Trigonal LaY from first principles

The starting structure is that of La (P6_3/mmc), with half of the La replaced by Y in one ordered arrangement.

How was it computed?
Structure relaxed by PBE in a DFT program. Relaxed separately: the machine-learned potential SevenNet-0.

Computing times, on virtual CPUs of a shared Intel Xeon (Granite Rapids) server
Method | k-points | One run
PBE | 12×12×3 | 58 s on 1 CPU
r2SCAN | 12×12×3 | 29 s on 1 CPU
SevenNet-0 | n/a | under 1 s on 1 CPU
One run is the wall time to compute the 4-atom cell from scratch, at fixed geometry with those k-points, plus any analysis of its bands, orbitals and charges, which differs between methods.

The Fermi velocity is from interpolated bands, which at times puts it 10 to 20% too low. The density of states is a broadened average over interpolated bands, and can be 20% or more from the value at the Fermi level itself.

Where are the atoms?
Trigonal, P3m1 (No. 156), with a = 3.678 Å, c = 11.859 Å
Y 1a (0, 0, 0.9930), 1c (2/3, 1/3, 0.7539)
La 1a (0, 0, 0.5055), 1b (1/3, 2/3, 0.2475)

What does the calculation predict?
Property | PBE | SevenNet-0
Formation energy (eV/atom) | 0.009 | 0.015
Volume per atom (Å³) | 34.74 | 34.88
Bulk modulus (GPa) | 32 | 30
Density of states at E_F (states/eV per atom) | 1.57 | n/a
Shear modulus (GPa) | 20 | 5
Debye temperature from elasticity (K) | 195 | 96
Highest phonon at Γ (cm⁻¹) | 125 | 89
Mean Fermi velocity (10⁵ m/s) | 2.2 | n/a

It has no band gap in PBE, and the states at the Fermi level are mainly Y d and La d.

What has been measured?
A sample of this composition has been made, with a cell that fits P63/mmc (quoted by Semenok et al., 2020).

What is known of its stability?
At 0 K, PBE finds no imaginary vibration at the zone centre.